Sr2Mg5Ga3 (Amm2)

Sr2Mg5Ga3 was built from SrIn4 (I4/mmm) by replacing In by Ga, then replacing 62.5% of the Ga by Mg in an ordered pattern.

How was it computed?
Structure relaxed by r2SCAN in our DFT code. Relaxed separately: the hybrid HSE06 (our DFT code), PBEsol (our DFT code) and the machine-learned potential PET-MAD-S 1.6.

Computing times, on virtual CPUs of a shared AMD EPYC server
Method | k-points | One run
r2SCAN (our DFT code) | 6×6×6 | 2.3 min on 1 CPU
PBEsol (our DFT code) | 6×6×6 | 82 s on 1 CPU
r2SCAN+D3(BJ) (VASP) | 6×6×6 | not given
HSE12s (our DFT code) | 6×6×6 | 86 s on 8 CPUs
HSE06 (our DFT code) | 6×6×6 | 82 s on 8 CPUs
PET-MAD-S 1.6 | n/a | under 1 s on 1 CPU
One run is the wall time to compute the 10-atom cell from scratch, at fixed geometry with those k-points, plus any analysis of its bands, orbitals and charges, which differs between methods.

HSE06 tends to make a metal's bands too wide and its moments too large, so a GGA is often nearer to measurement. The density of states is a broadened average over interpolated bands, and can be 20% or more from the value at the Fermi level itself.

Where are the atoms?
data_Sr2Mg5Ga3
_symmetry_space_group_name_H-M 'Amm2'
_symmetry_Int_Tables_number 38
_cell_length_a 6.574
_cell_length_b 6.542
_cell_length_c 11.827
_cell_angle_alpha 90
_cell_angle_beta 90
_cell_angle_gamma 90
loop_
_atom_site_label
_atom_site_fract_x
_atom_site_fract_y
_atom_site_fract_z
Sr1 0 0 0.0098
Sr2 0.5 0 0.5007
Mg1 0.2625 0.2603 0.243
Ga1 0.5 0 0.1091
Ga2 0 0 0.6186
Mg2 0 0 0.3941
Ga3 0.5 0 0.8957

What is known of its stability?
At 0 K, r2SCAN finds no imaginary vibration at the zone centre.

What does the calculation predict?
Property | r2SCAN | HSE06 | PBEsol | PET-MAD-S 1.6
Formation energy (eV/atom) | −0.273 | −0.245 | −0.243 | −0.280
Volume per atom (Å³) | 25.43 | 25.79 | 24.90 | 25.39
Bulk modulus (GPa) | n/a | 37 | 38 | 36
Density of states within 0.4 eV of E_F (states/eV per atom) | 0.48 | 0.43 | 0.53 | n/a
Shear modulus (GPa) | n/a | 20 | n/a | 19
Debye temperature from elasticity (K) | n/a | 281 | n/a | 270

It has no band gap in r2SCAN. It has none in HSE12s or HSE06 either.